Relaxed structures: Mo6Cu7

Biaxial strain was applied to Mo6Cu7 in the (0001) plane. Positive strain is tensile. The atoms and the rest of the lattice relaxed, so that the only stress is the imposed one.

Mo6Cu7 (R-3m), relaxed in LDA (SIESTA):
{"group": "R-3m", "cell": {"a": 4.728, "c": 25.566}, "sites": [["Cu", "3a", 0, 0, 0], ["Cu", "18h", 0.0027, 0.5014, 0.409], ["Mo", "6c", 0, 0, 0.1666], ["Mo", "6c", 0, 0, 0.3503], ["Mo", "6c", 0, 0, 0.454]]}

Mo6Cu7 (R-3m), +1% biaxial strain in the (0001) plane, relaxed in PBEsol (VASP):
{"group": "R-3m", "cell": {"a": 4.822, "c": 25.535}, "sites": [["Cu", "3a", 0, 0, 0], ["Cu", "18h", 0.0031, 0.5015, 0.4094], ["Mo", "6c", 0, 0, 0.1671], ["Mo", "6c", 0, 0, 0.3507], ["Mo", "6c", 0, 0, 0.4539]]}

Mo6Cu7 (R-3m), +1% biaxial strain in the (0001) plane, relaxed in LDA (SIESTA):
{"group": "R-3m", "cell": {"a": 4.776, "c": 25.362}, "sites": [["Cu", "3a", 0, 0, 0], ["Cu", "18h", 0.003, 0.5015, 0.4092], ["Mo", "6c", 0, 0, 0.1668], ["Mo", "6c", 0, 0, 0.3504], ["Mo", "6c", 0, 0, 0.4537]]}

Mo6Cu7 (R-3m), +2% biaxial strain in the (0001) plane, relaxed in PBEsol (VASP):
{"group": "R-3m", "cell": {"a": 4.869, "c": 25.353}, "sites": [["Cu", "3a", 0, 0, 0], ["Cu", "18h", 0.0033, 0.5016, 0.4094], ["Mo", "6c", 0, 0, 0.1673], ["Mo", "6c", 0, 0, 0.3507], ["Mo", "6c", 0, 0, 0.4536]]}

Mo6Cu7 (R-3m), +2% biaxial strain in the (0001) plane, relaxed in LDA (SIESTA):
{"group": "R-3m", "cell": {"a": 4.823, "c": 25.175}, "sites": [["Cu", "3a", 0, 0, 0], ["Cu", "18h", 0.0032, 0.5016, 0.4092], ["Mo", "6c", 0, 0, 0.167], ["Mo", "6c", 0, 0, 0.3504], ["Mo", "6c", 0, 0, 0.4534]]}

Mo6Cu7 (R-3m), +3% biaxial strain in the (0001) plane, relaxed in PBEsol (VASP):
{"group": "R-3m", "cell": {"a": 4.917, "c": 25.177}, "sites": [["Cu", "3a", 0, 0, 0], ["Cu", "18h", 0.0036, 0.5018, 0.4095], ["Mo", "6c", 0, 0, 0.1674], ["Mo", "6c", 0, 0, 0.3508], ["Mo", "6c", 0, 0, 0.4532]]}

Mo6Cu7 (R-3m), +3% biaxial strain in the (0001) plane, relaxed in LDA (SIESTA):
{"group": "R-3m", "cell": {"a": 4.871, "c": 24.995}, "sites": [["Cu", "3a", 0, 0, 0], ["Cu", "18h", 0.0035, 0.5018, 0.4093], ["Mo", "6c", 0, 0, 0.167], ["Mo", "6c", 0, 0, 0.3504], ["Mo", "6c", 0, 0, 0.4531]]}

Mo6Cu7 (R-3m), +3% biaxial strain in the (0001) plane, other dimensions held, relaxed in PBEsol (VASP):
{"group": "R-3m", "cell": {"a": 4.917, "c": 25.727}, "sites": [["Cu", "3a", 0, 0, 0], ["Cu", "18h", 0.0033, 0.5016, 0.4096], ["Mo", "6c", 0, 0, 0.1673], ["Mo", "6c", 0, 0, 0.351], ["Mo", "6c", 0, 0, 0.4538]]}

Mo6Cu7 (R-3m), +3% biaxial strain in the (0001) plane, other dimensions held, relaxed in LDA (SIESTA):
{"group": "R-3m", "cell": {"a": 4.871, "c": 25.56}, "sites": [["Cu", "3a", 0, 0, 0], ["Cu", "18h", 0.0032, 0.5016, 0.4093], ["Mo", "6c", 0, 0, 0.167], ["Mo", "6c", 0, 0, 0.3506], ["Mo", "6c", 0, 0, 0.4535]]}
